Relaxed structures: HSbS2

One point defect at a time was put into HSbS2: H vacancy; Sb-on-S antisite (next to 1 H); Sb interstitial. The perfect cell has 32 atoms. Its lattice was held, and the atoms relaxed.

A neutral H vacancy in HSbS2 (P-1), 32-atom cell, spin-polarized, relaxed in r2SCAN+D3(BJ):
31
Lattice="7.2501 1.9482 -5.1899 7.2531 -5.8473 0.7437 -0.0014 -7.7953 -5.9332" pbc="T T T"
S 8.348 -7.787 -9.486
Sb 10.21 -9.636 -9.302
S 12.136 -11.719 -8.818
S 12.134 -7.834 -8.612
Sb 4.41 -5.884 -7.222
S 9.692 -9.832 -6.937
S 9.726 -5.865 -6.931
S 6.185 -4.029 -6.731
S 5.995 -7.702 -6.58
Sb 11.58 -7.71 -6.259
Sb 11.479 -3.752 -6.333
S 13.436 -5.932 -5.947
H 6.044 -11.63 -5.418
H 6.006 -4.145 -5.396
H 5.99 -0.09 -5.354
H 8.496 -11.817 -4.999
H 8.46 -3.9 -5.032
H 8.279 -7.821 -4.86
H 8.443 -0.037 -4.9
S 1.117 -5.922 -4.399
Sb 3.051 -7.728 -4.112
Sb 2.94 -3.806 -4.111
S 8.331 -3.895 -3.687
S 8.3 -7.816 -3.509
S 4.883 -5.865 -3.46
Sb 10.183 -5.782 -3.409
S 4.786 -1.959 -3.439
S 2.356 -4.009 -1.767
S 2.424 0.124 -1.771
Sb 4.376 -1.772 -1.037
S 6.165 -3.762 -0.829

A neutral H vacancy in HSbS2 (P-1), 32-atom cell, spin-polarized, relaxed in rVV10:
31
Lattice="7.2147 1.9999 -5.1669 7.2622 -5.9942 0.8058 -0.0493 -7.9922 -5.9701" pbc="T T T"
S 8.21 -7.945 -9.48
Sb 10.096 -9.888 -9.221
S 12.049 -12.005 -8.813
S 12.107 -8.042 -8.643
Sb 4.424 -6.057 -7.202
S 9.591 -10.015 -6.816
S 9.674 -6.015 -6.834
S 6.23 -4.127 -6.76
S 6.068 -7.932 -6.674
Sb 11.527 -3.871 -6.317
Sb 11.594 -7.933 -6.241
S 13.469 -6.06 -5.898
H 6.053 -11.909 -5.425
H 6.034 -4.217 -5.412
H 5.965 -0.058 -5.361
H 8.384 -3.969 -4.952
H 8.434 -12.111 -4.94
H 8.385 -0.001 -4.869
H 8.154 -8.046 -4.813
S 1.016 -6.088 -4.391
Sb 2.959 -7.938 -4.099
Sb 2.856 -3.903 -4.08
S 8.216 -3.979 -3.598
S 4.886 -6.001 -3.532
S 4.783 -2.014 -3.519
S 8.179 -8.024 -3.449
Sb 10.068 -5.925 -3.309
S 2.346 -4.102 -1.675
S 2.364 0.082 -1.687
Sb 4.441 -1.83 -1.068
S 6.255 -3.868 -0.81

A neutral Sb-on-S antisite (next to 1 H) in HSbS2 (P-1), 32-atom cell, spin-polarized, relaxed in r2SCAN+D3(BJ):
32
Lattice="7.2501 1.9482 -5.1899 7.2531 -5.8473 0.7437 -0.0014 -7.7953 -5.9332" pbc="T T T"
S 8.339 -7.792 -9.697
Sb 10.197 -9.615 -9.295
S 12.083 -11.651 -8.707
S 12.073 -7.867 -8.601
Sb 4.255 -5.763 -7.119
S 9.523 -9.76 -6.953
S 9.648 -5.845 -6.977
Sb 6.487 -7.691 -6.781
S 6.122 -3.858 -6.743
Sb 11.373 -3.793 -6.294
Sb 11.559 -7.7 -6.239
S 13.385 -5.919 -5.984
H 5.999 -11.749 -5.382
H 5.992 -3.956 -5.401
H 6 -0.098 -5.384
H 8.455 -11.876 -5.06
H 6.177 -7.775 -5.095
H 8.574 -0.032 -5.095
H 8.433 -3.986 -5.032
H 8.51 -7.814 -4.831
S 1.066 -5.97 -4.461
Sb 2.976 -7.676 -4.145
Sb 3.013 -3.808 -4.073
S 8.308 -3.964 -3.687
S 8.387 -7.792 -3.489
S 4.838 -5.863 -3.416
Sb 10.182 -5.749 -3.373
S 4.818 -2.046 -3.413
S 2.301 -4.05 -1.781
S 2.434 0.08 -1.752
Sb 4.407 -1.846 -1.016
S 6.114 -3.887 -0.793

A neutral Sb-on-S antisite (next to 1 H) in HSbS2 (P-1), 32-atom cell, spin-polarized, relaxed in rVV10:
32
Lattice="7.2147 1.9999 -5.1669 7.2622 -5.9942 0.8058 -0.0493 -7.9922 -5.9701" pbc="T T T"
S 8.184 -7.972 -9.761
Sb 10.027 -9.843 -9.23
S 12.023 -11.916 -8.711
S 12.006 -8.072 -8.624
Sb 4.283 -5.908 -7.126
S 9.553 -5.983 -6.888
S 9.346 -9.933 -6.847
Sb 6.554 -7.917 -6.844
S 6.14 -3.938 -6.76
Sb 11.379 -3.892 -6.258
Sb 11.536 -7.886 -6.216
S 13.393 -6.068 -5.949
H 6.004 -12.074 -5.389
H 5.997 -4.013 -5.405
H 5.994 -0.111 -5.398
H 6.255 -8.016 -5.131
H 8.532 -0.022 -5.123
H 8.383 -12.155 -4.999
H 8.358 -4.106 -4.96
H 8.462 -7.995 -4.74
S 0.961 -6.108 -4.451
Sb 2.891 -7.857 -4.128
Sb 2.936 -3.898 -4.041
S 8.2 -4.079 -3.606
S 4.831 -6.023 -3.464
S 4.829 -2.11 -3.458
S 8.305 -7.978 -3.39
Sb 10.116 -5.889 -3.259
S 2.276 -4.153 -1.695
S 2.418 0.071 -1.657
Sb 4.48 -1.917 -1.012
S 6.19 -4.019 -0.776

A neutral Sb interstitial in HSbS2 (P-1), 32-atom cell, relaxed in r2SCAN+D3(BJ):
33
Lattice="7.2501 1.9482 -5.1899 7.2531 -5.8473 0.7437 -0.0014 -7.7953 -5.9332" pbc="T T T"
S 8.174 -7.567 -9.4
Sb 10.205 -9.903 -9.272
S 12.009 -11.59 -8.738
S 12.007 -7.831 -8.734
Sb 4.27 -5.668 -6.958
S 9.716 -5.809 -6.89
S 9.652 -9.771 -6.823
S 6.153 -3.882 -6.838
S 6.43 -7.351 -6.599
Sb 11.53 -7.741 -6.349
S 13.482 -5.929 -6.191
Sb 11.704 -3.958 -6.235
H 6.135 -0.161 -5.587
H 6.067 -3.782 -5.493
H 5.947 -7.837 -5.435
H 6.032 -11.747 -5.341
H 8.529 -7.846 -5.042
H 8.316 -3.983 -4.885
H 8.4 -11.584 -4.839
H 8.135 0.141 -4.811
S 1.149 -5.701 -4.232
Sb 3.15 -4.056 -4.202
Sb 2.915 -7.837 -4.099
S 5.027 -1.81 -3.992
S 8.449 -7.834 -3.695
Sb 10.256 -5.97 -3.502
S 4.908 -5.837 -3.505
S 8.29 -4.033 -3.537
Sb 6.346 -1.889 -1.906
S 2.477 -0.158 -1.829
S 2.546 -3.876 -1.693
Sb 3.711 -1.963 -0.734
S 6.554 -4.4 -0.568

A neutral Sb interstitial in HSbS2 (P-1), 32-atom cell, relaxed in rVV10:
33
Lattice="7.2147 1.9999 -5.1669 7.2622 -5.9942 0.8058 -0.0493 -7.9922 -5.9701" pbc="T T T"
S 8.091 -7.764 -9.331
Sb 10.177 -10.097 -9.231
S 11.983 -11.917 -8.796
S 12.077 -8.053 -8.813
Sb 4.297 -5.899 -7.013
S 9.732 -5.952 -6.766
S 6.235 -4.055 -6.808
S 9.657 -10.003 -6.734
S 6.429 -7.625 -6.53
Sb 11.668 -7.988 -6.37
Sb 11.7 -4.065 -6.227
S 13.573 -6.016 -6.105
H 6.121 -0.132 -5.564
H 6.045 -3.968 -5.461
H 5.984 -11.891 -5.378
H 5.893 -8.115 -5.375
H 8.393 -8.034 -4.964
H 8.23 -4.009 -4.855
H 8.266 -11.973 -4.768
H 8.046 0.196 -4.716
S 1.025 -5.936 -4.208
Sb 3.016 -4.1 -4.192
Sb 2.867 -7.943 -4.077
S 4.883 -1.93 -4.081
S 8.32 -8.025 -3.603
S 4.876 -5.954 -3.59
S 8.21 -4.088 -3.496
Sb 10.156 -6.085 -3.445
Sb 6.354 -1.966 -1.961
S 2.426 -0.116 -1.756
S 2.46 -3.99 -1.654
Sb 3.674 -2.019 -0.726
S 6.61 -4.372 -0.547
